Relaxed structures: BaHCl

One point defect at a time was put into BaHCl: H vacancy; Cl vacancy; H interstitial. The perfect cell has 24 atoms. Its lattice was held, and the atoms relaxed.

A neutral H vacancy in BaHCl (P4/nmm), 24-atom cell, spin-polarized, relaxed in PBEsol (GPAW):
{"group": "I-4m2", "cell": {"a": 8.688, "c": 14.185}, "sites": [["Ba", "8i", 0, 0.2505, 0.6041], ["Ba", "8i", 0, 0.2524, 0.1057], ["Cl", "8i", 0, 0.2484, 0.3289], ["Cl", "8i", 0, 0.2488, 0.8284], ["H", "2b", 0, 0, 0.5], ["H", "4f", 0, 0.5, 0.0002], ["H", "8g", 0.2488, 0.2488, 0]]}

A neutral Cl vacancy in BaHCl (P4/nmm), 24-atom cell, spin-polarized, relaxed in PBEsol (GPAW):
{"group": "I4mm", "cell": {"a": 8.688, "c": 14.185}, "sites": [["Ba", "2a", 0, 0, 0.106], ["Ba", "2a", 0, 0, 0.6031], ["Ba", "4b", 0, 0.5, 0.1042], ["Ba", "8c", 0.2489, 0.2489, 0.896], ["Cl", "2a", 0, 0, 0.8266], ["Cl", "4b", 0, 0.5, 0.3285], ["Cl", "8c", 0.2488, 0.2488, 0.1724], ["H", "8d", 0, 0.2487, 0.4986], ["H", "8d", 0, 0.249, 0.0007]]}

A neutral H interstitial in BaHCl (P4/nmm), 24-atom cell, spin-polarized, relaxed in PBEsol (GPAW):
25
Lattice="0 8.6884 0 -8.6884 0 0 4.3442 4.3442 7.0925" pbc="T T T"
H -2.165 2.172 0.009
H -2.859 6.516 0.453
Ba -2.166 4.336 1.481
Ba -6.487 4.365 1.464
Ba -6.487 8.667 1.464
Ba -2.166 8.697 1.481
Cl -4.306 2.172 2.38
Cl 0.028 2.172 2.363
Cl -0.021 6.516 2.404
Cl -4.44 6.516 2.615
Cl 2.193 4.32 4.649
Cl -2.119 4.371 4.63
Cl -2.119 8.662 4.63
Cl 2.193 8.713 4.649
Ba -4.211 10.861 5.505
Ba 0.005 10.861 5.518
Ba 0.041 6.516 5.6
Ba -4.327 6.516 5.673
H 2.25 10.861 6.974
H -2.118 6.516 7.089
H -4.325 8.735 7.073
H 0.042 8.722 7.075
H -2.11 10.861 7.061
H -4.325 12.986 7.073
H 0.042 12.999 7.075
